Trigonal SrLa2PbO6 from first principles

SrLa2PbO6 was modelled from SrLa2SnO6 (R-3) by replacing Sn by Pb.

Structure relaxed by HSE06 in the program VASP. Relaxed separately: r2SCAN (VASP), the machine-learned potential SevenNet-l3i5 and LAK (VASP).

Computing times, on virtual CPUs of a shared Intel Xeon server
Method | k-points | One run
HSE06 (VASP) | 2×2×2 | 7 min on 2 CPUs
r2SCAN (VASP) | 5×5×5 | 4.8 min on 2 CPUs
LAK (VASP) | 5×5×5 | 3.5 min on 6 CPUs
RS-DDH (VASP) | 3×3×3 | 5 min on 8 CPUs
HSE06+BSE (VASP) | 5×5×5 | 25 min on 16 CPUs
SevenNet-l3i5 | n/a | under 1 s on 1 CPU
One run is the wall time to compute the 10-atom cell from scratch, at fixed geometry with those k-points, plus any analysis of its bands, orbitals and charges, which differs between methods. One run of RS-DDH (VASP) leaves out the run for its permittivity. Semilocal runs correct the energies, forces and stresses of HSE06 (VASP) for a coarse k-mesh, and a single run's time leaves them out. The time of a method with +BSE in its name includes its semilocal bands and screening, but not the run whose gap it borrows.

Spin-orbit coupling is left out of the properties listed below, though the crystal holds Pb. The HSE06 k-mesh is coarse, which can put its gap about 0.1 eV off.

Trigonal, R-3 (No. 148, hexagonal axes), with a = 6.194 Å, c = 15.032 Å
O 18f (0.0507, 0.3983, 0.2566)
Sr 3a (0, 0, 0)
Pb 3b (0, 0, 1/2)
La 6c (0, 0, 0.2806)

Sr has 6 O at 2.49 Å; La has 6 O at 2.35 to 2.59 Å; Pb has 6 O at 2.18 Å.

At 0 K, PBEsol in the program VASP finds no imaginary vibration at the zone centre.

Band gap (eV): HSE06 gives 3.97, r2SCAN gives 2.89, LAK gives 2.88
Formation energy (eV/atom): HSE06 gives −2.612, r2SCAN gives −2.789, SevenNet-l3i5 gives −2.527, LAK gives −2.821
Volume per atom (Å³): HSE06 gives 16.65, r2SCAN gives 16.71, SevenNet-l3i5 gives 17.17, LAK gives 17.13
Bulk modulus (GPa): HSE06 gives 88, r2SCAN gives 85, SevenNet-l3i5 gives 72
Harmonic-mean electron mass (m_e): r2SCAN gives 0.655, LAK gives 0.674
Harmonic-mean hole mass (m_e): r2SCAN gives 1.14, LAK gives 1.20
Shear modulus (GPa): HSE06 gives 45, r2SCAN gives 43, SevenNet-l3i5 gives 38
Debye temperature from elasticity (K): HSE06 gives 339, r2SCAN gives 331, SevenNet-l3i5 gives 310
Highest TO phonon at Γ (cm⁻¹): SevenNet-l3i5 gives 526

In HSE06 the gap is indirect; the valence edge is mainly O p; the conduction edge is mainly Pb s and O p. TASK in the program GPAW has no result, as it didn't converge within the allowed steps.